Hexagonal LiPt3B from first principles

LiPt3B was built from NaPt3B (P6/mmm) by replacing Na by Li.

The geometry is from PBEsol (GPAW, 500 eV cutoff) under symmetry constraints. Values from the machine-learned potential PET-OMat-S and PW91 (VASP) follow a separate relaxation.

Computing times, on virtual CPUs of a shared server
Method | k-points | One run
PBEsol (GPAW) | 7×7×6 | 1.8 min on 2 CPUs
PW91 (VASP) | 7×7×6 | not given
r2SCAN (VASP) | 7×7×6 | not given
PET-OMat-S | n/a | under 1 s on 1 CPU
One run is the wall time to compute the 10-atom cell from scratch, at fixed geometry with those k-points, plus any analysis of its bands, orbitals and charges, which differs between methods.

A machine-learned potential finds that this structure, once disturbed, distorts and gains at least 17 meV per atom. The density of states is a broadened average over interpolated bands, and can be 20% or more from the value at the Fermi level itself.

data_LiPt3B
_symmetry_space_group_name_H-M 'P6/mmm'
_symmetry_Int_Tables_number 191
_cell_length_a 5.45
_cell_length_b 5.45
_cell_length_c 5.49
_cell_angle_alpha 90
_cell_angle_beta 90
_cell_angle_gamma 120
loop_
_atom_site_label
_atom_site_fract_x
_atom_site_fract_y
_atom_site_fract_z
B1 0.3333 0.6667 0.5
Li1 0 0 0.5
Li2 0 0 0
Pt1 0 0.5 0.2395

At 0 K, PET-OMat-S finds it unstable against strain.

Formation energy (eV/atom): PBEsol gives −0.461, PET-OMat-S gives −0.498, PW91 gives −0.504
Volume per atom (Å³): PBEsol gives 14.12, PET-OMat-S gives 14.59, PW91 gives 14.69
Density of states at E_F (states/eV per atom): PBEsol gives 0.30, PW91 gives 0.31

It has no band gap in PBEsol, and the states at the Fermi level are mainly Pt d.